Relaxed structures: AgCuBi2O2S2

In AgCuBi2O2S2, every Ag atom was replaced by Li, Na or Au. Each began in the structure of AgCuBi2O2S2, and the atoms and the lattice relaxed within its symmetry.

AgCuBi2O2S2 (P-4m2), unstable to distortion according to a learned potential, relaxed in rev-vdW-DF2 (VASP):
{"group": "P-4m2", "cell": {"a": 3.907, "c": 8.906}, "sites": [["Ag", "1a", 0, 0, 0], ["Bi", "2g", 0, 0.5, 0.3566], ["Cu", "1b", 0.5, 0.5, 0], ["O", "1c", 0.5, 0.5, 0.5], ["O", "1d", 0, 0, 0.5], ["S", "2g", 0, 0.5, 0.814]]}

LiCuBi2O2S2 (P-4m2), relaxed in rev-vdW-DF2 (VASP):
{"group": "P-4m2", "cell": {"a": 3.902, "c": 8.492}, "sites": [["Bi", "2g", 0, 0.5, 0.3502], ["Cu", "1b", 0.5, 0.5, 0], ["Li", "1a", 0, 0, 0], ["O", "1c", 0.5, 0.5, 0.5], ["O", "1d", 0, 0, 0.5], ["S", "2g", 0, 0.5, 0.8358]]}

NaCuBi2O2S2 (P-4m2), unstable to distortion according to a learned potential, relaxed in rev-vdW-DF2 (VASP):
{"group": "P-4m2", "cell": {"a": 3.968, "c": 8.732}, "sites": [["Bi", "2g", 0, 0.5, 0.3572], ["Cu", "1b", 0.5, 0.5, 0], ["Na", "1a", 0, 0, 0], ["O", "1c", 0.5, 0.5, 0.5], ["O", "1d", 0, 0, 0.5], ["S", "2g", 0, 0.5, 0.819]]}

AuCuBi2O2S2 (P-4m2), unstable to distortion according to a learned potential, relaxed in rev-vdW-DF2 (VASP):
{"group": "P-4m2", "cell": {"a": 3.886, "c": 9.015}, "sites": [["Au", "1a", 0, 0, 0], ["Bi", "2g", 0, 0.5, 0.357], ["Cu", "1b", 0.5, 0.5, 0], ["O", "1c", 0.5, 0.5, 0.5], ["O", "1d", 0, 0, 0.5], ["S", "2g", 0, 0.5, 0.8099]]}

AuCuBi2O2S2 (P-4m2), held on the lattice of AgCuBi2O2S2, relaxed in r2SCAN+D3(BJ) (VASP):
{"group": "P-4m2", "cell": {"a": 3.881, "c": 8.867}, "sites": [["Au", "1a", 0, 0, 0], ["Bi", "2g", 0, 0.5, 0.3573], ["Cu", "1b", 0.5, 0.5, 0], ["O", "1c", 0.5, 0.5, 0.5], ["O", "1d", 0, 0, 0.5], ["S", "2g", 0, 0.5, 0.8113]]}

AuCuBi2O2S2 (P-4m2), held on the lattice of AgCuBi2O2S2, relaxed in rev-vdW-DF2 (VASP):
{"group": "P-4m2", "cell": {"a": 3.907, "c": 8.906}, "sites": [["Au", "1a", 0, 0, 0], ["Bi", "2g", 0, 0.5, 0.3565], ["Cu", "1b", 0.5, 0.5, 0], ["O", "1c", 0.5, 0.5, 0.5], ["O", "1d", 0, 0, 0.5], ["S", "2g", 0, 0.5, 0.81]]}
